Relaxed structures: BaPd2As2

Films of BaPd2As2 with (100) faces were cut to different thicknesses. Each has the bulk's composition, and bare surfaces. Indices refer to the conventional cell of the ordered crystal (I4/mmm). The in-plane lattice was held at the bulk's, and all atoms relaxed.

BaPd2As2 (I4/mmm), relaxed in PBEsol (GPAW):
{"group": "I4/mmm", "cell": {"a": 4.454, "c": 10.456}, "sites": [["As", "4e", 0, 0, 0.3696], ["Ba", "2a", 0, 0, 0], ["Pd", "4d", 0, 0.5, 0.25]]}

The (100) surface of BaPd2As2 (I4/mmm), 4.5 Å film, relaxed in PBEsol (GPAW):
10
Lattice="10.4566 0 0 0 4.4536 0 0 0 15.2274" pbc="T T F"
As 1.326 2.227 6.438
Ba 5.228 2.227 6.399
As 9.13 2.227 6.438
Pd 2.323 0 6.849
Pd 8.134 0 6.849
Pd 2.906 2.227 8.378
Pd 7.551 2.227 8.378
Ba 0 0 8.828
As 3.902 0 8.789
As 6.555 0 8.789

The (100) surface of BaPd2As2 (I4/mmm), 6.7 Å film, relaxed in PBEsol (GPAW):
15
Lattice="10.4566 0 0 0 4.4536 0 0 0 17.4548" pbc="T T F"
As 1.339 2.227 6.427
As 9.117 2.227 6.427
Ba 5.228 2.227 6.468
Pd 2.402 0 6.764
Pd 8.054 0 6.764
Ba 0 0 8.727
As 3.869 0 8.727
As 6.588 0 8.727
Pd 2.646 2.227 8.727
Pd 7.811 2.227 8.727
Pd 2.402 0 10.691
Pd 8.054 0 10.691
As 1.339 2.227 11.028
Ba 5.228 2.227 10.987
As 9.117 2.227 11.028

The (100) surface of BaPd2As2 (I4/mmm), 8.9 Å film, relaxed in PBEsol (GPAW):
20
Lattice="10.4566 0 0 0 4.4536 0 0 0 19.6822" pbc="T T F"
As 1.31 2.227 6.342
As 9.147 2.227 6.342
Ba 5.228 2.227 6.468
Pd 2.327 0 6.769
Pd 8.13 0 6.769
Pd 2.687 2.227 8.461
Pd 7.769 2.227 8.461
Ba 0 0 8.813
As 3.819 0 8.778
As 6.637 0 8.778
As 1.409 2.227 10.904
Ba 5.228 2.227 10.869
As 9.048 2.227 10.904
Pd 2.541 0 11.221
Pd 7.916 0 11.221
Pd 2.902 2.227 12.913
Pd 7.555 2.227 12.913
Ba 0 0 13.214
As 3.919 0 13.341
As 6.538 0 13.341
